Cubic YFeNi4N8 from first principles

YFeNi4N8 was modelled from YFeNi4O8 (F-43m; itself made from YNi2O4 by substitution) by replacing O by N.

Method
Structure relaxed by PBE in the program GPAW.

Computing times, on virtual CPUs of a shared server
Method | k-points | One run
PBE (GPAW) | 6×6×6 | 2.4 min on 6 CPUs
One run is the wall time to compute the 14-atom cell from scratch, at fixed geometry with those k-points, plus any analysis of its bands, orbitals and charges, which differs between methods.

The density of states is a broadened average over interpolated bands, and can be 20% or more from the value at the Fermi level itself. The properties listed below are for a state with no moment on Fe or Ni.

Structure
The crystal is cubic (F-43m). Its primitive cell in fractional coordinates:
a, b, c = 5.856, 5.856, 5.856 Å; α, β, γ = 60°, 60°, 60°
N 0.6256 0.1248 0.1248
N 0.6496 0.6496 0.0511
N 0.6496 0.6496 0.6496
N 0.6496 0.0511 0.6496
N 0.1248 0.1248 0.6256
N 0.0511 0.6496 0.6496
N 0.1248 0.1248 0.1248
N 0.1248 0.6256 0.1248
Fe 0.25 0.25 0.25
Ni 0.8732 0.8732 0.8732
Ni 0.8732 0.3804 0.8732
Ni 0.3804 0.8732 0.8732
Ni 0.8732 0.8732 0.3804
Y 0.5 0.5 0.5

Properties
Property | PBE
Formation energy (eV/atom) | 0.366
Volume per atom (Å³) | 10.14
Density of states within 0.4 eV of E_F (states/eV per atom) | 0.42

It has no band gap in PBE, and the states at the Fermi level are mainly Ni d and Fe d. Local-orbital PBE in the program SIESTA disagrees on the formation energy, giving 0.099 eV/atom.

Stability
In PBE it is unstable against its elements.